Mo4W5Ir3Pt3Al9 (P1)

This crystal was built from Mo3IrPtAl3 (R3; itself made from Mo3Ir by substitution) by rearranging the Ir and Pt atoms into a pattern of space group P3, then replacing 55.6% of the Mo by W in an ordered pattern.

r2SCAN: meta-GGA DFT (our DFT code), gave the structure
PET-OMAD-S: machine-learned potential, relaxed for itself

Computing times, on virtual CPUs of a shared AMD EPYC server
Method | k-points | One run
r2SCAN (our DFT code) | 6×6×4 | 2.3 min on 6 CPUs
r2SCAN (VASP) | 6×6×4 | not given
OFR2 (VASP) | 6×6×4 | not given
r2SCAN+SOC (our DFT code) | 6×6×4 | 3.1 min on 12 CPUs
HSE12+SOC (our DFT code) | 3×3×2 | 6.5 min on 12 CPUs
HSE06 (our DFT code) | 6×6×4 | 3 min on 16 CPUs
PET-OMAD-S | n/a | under 1 s on 1 CPU
One run is the wall time to compute the 24-atom cell from scratch, at fixed geometry with those k-points, plus any analysis of its bands, orbitals and charges, which differs between methods.

The crystal is triclinic, P1 (No. 1), with a = 6.949 Å, b = 6.960 Å, c = 8.632 Å, α = 89.6°, β = 89.7°, γ = 60.3°. Its sites are Al (0.997, 0.265, 0.263), (0.353, 0.586, 0.911), (0.676, 0.909, 0.584), (0.752, 0.981, 0.261), (0.067, 0.343, 0.909), (0.423, 0.668, 0.583), (0.266, 0.750, 0.260), (0.594, 0.063, 0.909), (0.918, 0.414, 0.583); Mo (0.336, 0.090, 0.423), (0.100, 0.576, 0.422), (0.384, 0.954, 0.084), (0.741, 0.251, 0.747); W (0.677, 0.376, 0.085), (0.018, 0.736, 0.748), (0.574, 0.326, 0.419), (0.954, 0.664, 0.083), (0.253, 0.006, 0.748); Ir (0.002, 0.997, 0.000), (0.336, 0.331, 0.677), (0.338, 0.335, 0.163); Pt (0.669, 0.661, 0.327), (0.000, 0.002, 0.494), (0.669, 0.667, 0.845).

Formation energy (eV/atom): r2SCAN gives −0.199, PET-OMAD-S gives −0.213
Volume per atom (Å³): r2SCAN gives 15.10, PET-OMAD-S gives 14.85
Bulk modulus (GPa): PET-OMAD-S gives 218

It has no band gap in r2SCAN. It has none in HSE06 either.

At 0 K, PET-OMAD-S finds no imaginary vibration at the zone centre.